Computed properties of ScZn2SbO6 (R3)

The starting structure is a calculated one, made by putting other elements into a structure from the Materials Project or the Crystallography Open Database and relaxing it with the learned potential PET-OMat.

PBEsol: plane-wave DFT (VASP), gave the structure
HSE06: hybrid DFT (VASP), at the PBEsol geometry
MACE-MPA-0: machine-learned potential, relaxed for itself

Computing times, on virtual CPUs of a shared Intel Xeon server
Method | k-points | One run
PBEsol (VASP) | 6×6×6 | 2 min on 1 CPU
r2SCAN (VASP) | 6×6×6 | 3 min on 4 CPUs
TASK (VASP) | 6×6×6 | 4.3 min on 2 CPUs
HSE12s (VASP) | 3×3×3 | 6.4 min on 8 CPUs
HSE06 (VASP) | 3×3×3 | 4.9 min on 8 CPUs
RPA@r2SCAN (VASP) | n/a | 62 min on 16 CPUs
MACE-MPA-0 | n/a | under 1 s on 1 CPU
One run is the wall time to compute the 10-atom cell from scratch, at fixed geometry with those k-points, plus any analysis of its bands, orbitals and charges, which differs between methods. Semilocal runs correct the energies, forces and stresses of HSE12s (VASP) and HSE06 (VASP) for a coarse k-mesh, and a single run's time leaves them out. The RPA's time for a cell covers about twenty starts of its program, on the primitive cell and several k-meshes, which count as one run.

Spin-orbit coupling is left out of the properties listed below, though the crystal holds Sb. The HSE06 k-mesh is coarse, which can put its gap about 0.05 eV off.

The crystal is trigonal (R3). Its primitive cell in extended XYZ format, in Å:
10
Lattice="2.6182 1.5116 4.6796 -2.6182 1.5116 4.6796 0 -3.0232 4.6796" pbc="T T T"
O -0.914 1.665 7.709
O 1.899 -0.041 7.709
O -0.985 -1.624 7.709
O 0.822 -1.328 5.314
O -1.561 -0.048 5.314
O 0.739 1.376 5.314
Sc 0 0 10.989
Zn 0 0 14.031
Zn 0 0 7.09
Sb 0 0 4.041

Sc has 6 O at 2.06 to 2.15 Å; Zn has 6 O at 1.99 to 2.36 Å; Sb has 6 O at 1.99 to 2.01 Å.

Band gap (eV): PBEsol gives 2.52, HSE06 gives 4.39
Formation energy (eV/atom): PBEsol gives −2.056, MACE-MPA-0 gives −2.111
Volume per atom (Å³): PBEsol gives 11.11, MACE-MPA-0 gives 11.50
Mean static permittivity: PBEsol gives 19.2
Bulk modulus (GPa): PBEsol gives 184, MACE-MPA-0 gives 159
Harmonic-mean electron mass (m_e): PBEsol gives 0.314, HSE06 gives 0.341

In PBEsol the gap is direct; the valence edge is mainly O p and Zn d.

At 0 K, PBEsol finds no imaginary vibration at the zone centre. The RPA's numerical error is about 5 meV per atom in a crystal with a clear gap and 15 in one without, or at times three times that, so it doesn't resolve smaller differences. In RPA@r2SCAN (VASP), at the PBEsol geometry and so with some strain energy, this crystal's formation energy from the elements is −2.236 eV/atom.